Relaxed structures: W3MoSe8

Biaxial strain was applied to W3MoSe8 in the (010) plane. Positive strain is tensile. Indices refer to the conventional cell of the ordered crystal (Imm2). On the hexagonal axes of the simpler crystal in which Mo and W aren't told apart, (010) is of the type {0001}. The atoms and the rest of the lattice relaxed, so that the only stress is the imposed one.

W3MoSe8 (Imm2), -2% biaxial strain in the (010) plane, relaxed in PBE+D3(BJ) (VASP):
{"group": "Imm2", "cell": {"a": 3.215, "b": 25.746, "c": 5.569}, "sites": [["Mo", "2b", 0, 0.5, 0.3325], ["Se", "4d", 0, 0.0662, 0.6672], ["Se", "4d", 0, 0.1835, 0.3334], ["Se", "4d", 0, 0.3165, 0.3333], ["Se", "4d", 0, 0.4338, 0.666], ["W", "2a", 0, 0, 0.3342], ["W", "4d", 0, 0.25, 0.6667]]}

W3MoSe8 (Imm2), -1% biaxial strain in the (010) plane, relaxed in PBE+D3(BJ) (VASP):
{"group": "Imm2", "cell": {"a": 3.248, "b": 25.644, "c": 5.625}, "sites": [["Mo", "2b", 0, 0.5, 0.3324], ["Se", "4d", 0, 0.066, 0.6671], ["Se", "4d", 0, 0.1837, 0.3334], ["Se", "4d", 0, 0.3162, 0.3333], ["Se", "4d", 0, 0.434, 0.6661], ["W", "2a", 0, 0, 0.3342], ["W", "4d", 0, 0.25, 0.6667]]}

W3MoSe8 (Imm2), +1% biaxial strain in the (010) plane, relaxed in PBE+D3(BJ) (VASP):
{"group": "Imm2", "cell": {"a": 3.313, "b": 25.443, "c": 5.739}, "sites": [["Mo", "2b", 0, 0.5, 0.3323], ["Se", "4d", 0, 0.0656, 0.6668], ["Se", "4d", 0, 0.1842, 0.3334], ["Se", "4d", 0, 0.3158, 0.3333], ["Se", "4d", 0, 0.4345, 0.6664], ["W", "2a", 0, 0, 0.3343], ["W", "4d", 0, 0.25, 0.6667]]}

W3MoSe8 (Imm2), +2% biaxial strain in the (010) plane, relaxed in PBE+D3(BJ) (VASP):
{"group": "Imm2", "cell": {"a": 3.346, "b": 25.347, "c": 5.796}, "sites": [["Mo", "2b", 0, 0.5, 0.6677], ["Se", "4d", 0, 0.0654, 0.3333], ["Se", "4d", 0, 0.1844, 0.6666], ["Se", "4d", 0, 0.3156, 0.6667], ["Se", "4d", 0, 0.4347, 0.3335], ["W", "2a", 0, 0, 0.6656], ["W", "4d", 0, 0.25, 0.3333]]}

W3MoSe8 (Imm2), +2% biaxial strain in the (010) plane, other dimensions held, relaxed in PBE+D3(BJ) (VASP):
{"group": "Imm2", "cell": {"a": 3.346, "b": 25.54, "c": 5.796}, "sites": [["Mo", "2b", 0, 0.5, 0.6677], ["Se", "4d", 0, 0.065, 0.3333], ["Se", "4d", 0, 0.1849, 0.6666], ["Se", "4d", 0, 0.3151, 0.6667], ["Se", "4d", 0, 0.4351, 0.3335], ["W", "2a", 0, 0, 0.6656], ["W", "4d", 0, 0.25, 0.3333]]}
